Relaxed structures: Ti3Cu4In

One point defect at a time was put into Ti3Cu4In: Ti vacancy (site 1 of 3); In vacancy. The perfect cell has 32 atoms. Its lattice was held, and the atoms relaxed.

Ti3Cu4In (P4/mmm), spin-polarized, relaxed in r2SCAN+D3(BJ)-ATM:
{"group": "P4/mmm", "cell": {"a": 4.217, "c": 6.531}, "sites": [["Cu", "4i", 0, 0.5, 0.2507], ["In", "1d", 0.5, 0.5, 0.5], ["Ti", "1a", 0, 0, 0], ["Ti", "1b", 0, 0, 0.5], ["Ti", "1c", 0.5, 0.5, 0]]}

A neutral Ti vacancy (site 1 of 3) in Ti3Cu4In (P4/mmm), 32-atom cell, spin-polarized, relaxed in r2SCAN:
{"group": "I4/mmm", "cell": {"a": 8.471, "c": 13.112}, "sites": [["Cu", "16n", 0, 0.2314, 0.117], ["Cu", "16n", 0, 0.2529, 0.376], ["In", "8f", 0.25, 0.25, 0.25], ["Ti", "2b", 0, 0, 0.5], ["Ti", "4c", 0, 0.5, 0], ["Ti", "4d", 0, 0.5, 0.25], ["Ti", "4e", 0, 0, 0.2589], ["Ti", "8h", 0.2465, 0.2465, 0.5]]}

A neutral Ti vacancy (site 1 of 3) in Ti3Cu4In (P4/mmm), 32-atom cell, spin-polarized, relaxed in PBEsol:
{"group": "I4/mmm", "cell": {"a": 8.459, "c": 12.877}, "sites": [["Cu", "16n", 0, 0.2318, 0.1147], ["Cu", "16n", 0, 0.2501, 0.3781], ["In", "8f", 0.25, 0.25, 0.25], ["Ti", "2b", 0, 0, 0.5], ["Ti", "4c", 0, 0.5, 0], ["Ti", "4d", 0, 0.5, 0.25], ["Ti", "4e", 0, 0, 0.2568], ["Ti", "8h", 0.248, 0.248, 0.5]]}

A neutral Ti vacancy (site 1 of 3) in Ti3Cu4In (P4/mmm), 32-atom cell, spin-polarized, relaxed in r2SCAN+D3(BJ)-ATM:
{"group": "I4/mmm", "cell": {"a": 8.434, "c": 13.063}, "sites": [["Cu", "16n", 0, 0.231, 0.1168], ["Cu", "16n", 0, 0.2529, 0.376], ["In", "8f", 0.25, 0.25, 0.25], ["Ti", "2b", 0, 0, 0.5], ["Ti", "4c", 0, 0.5, 0], ["Ti", "4d", 0, 0.5, 0.25], ["Ti", "4e", 0, 0, 0.2588], ["Ti", "8h", 0.2467, 0.2467, 0.5]]}

A neutral In vacancy in Ti3Cu4In (P4/mmm), 32-atom cell, spin-polarized, relaxed in r2SCAN:
{"group": "I4/mmm", "cell": {"a": 8.471, "c": 13.112}, "sites": [["Cu", "16n", 0, 0.2233, 0.3866], ["Cu", "16n", 0, 0.2477, 0.125], ["In", "2a", 0, 0, 0], ["In", "4c", 0, 0.5, 0], ["Ti", "4d", 0, 0.5, 0.25], ["Ti", "4e", 0, 0, 0.2482], ["Ti", "8f", 0.25, 0.25, 0.25], ["Ti", "8h", 0.2498, 0.2498, 0.5]]}

A neutral In vacancy in Ti3Cu4In (P4/mmm), 32-atom cell, spin-polarized, relaxed in PBEsol:
{"group": "I4/mmm", "cell": {"a": 8.459, "c": 12.877}, "sites": [["Cu", "16n", 0, 0.2231, 0.3845], ["Cu", "16n", 0, 0.2482, 0.127], ["In", "2a", 0, 0, 0], ["In", "4c", 0, 0.5, 0], ["Ti", "4d", 0, 0.5, 0.25], ["Ti", "4e", 0, 0, 0.2475], ["Ti", "8f", 0.25, 0.25, 0.25], ["Ti", "8h", 0.25, 0.25, 0.5]]}

A neutral In vacancy in Ti3Cu4In (P4/mmm), 32-atom cell, spin-polarized, relaxed in r2SCAN+D3(BJ)-ATM:
{"group": "I4/mmm", "cell": {"a": 8.434, "c": 13.063}, "sites": [["Cu", "16n", 0, 0.2235, 0.3864], ["Cu", "16n", 0, 0.2479, 0.125], ["In", "2a", 0, 0, 0], ["In", "4c", 0, 0.5, 0], ["Ti", "4d", 0, 0.5, 0.25], ["Ti", "4e", 0, 0, 0.248], ["Ti", "8f", 0.25, 0.25, 0.25], ["Ti", "8h", 0.2497, 0.2497, 0.5]]}
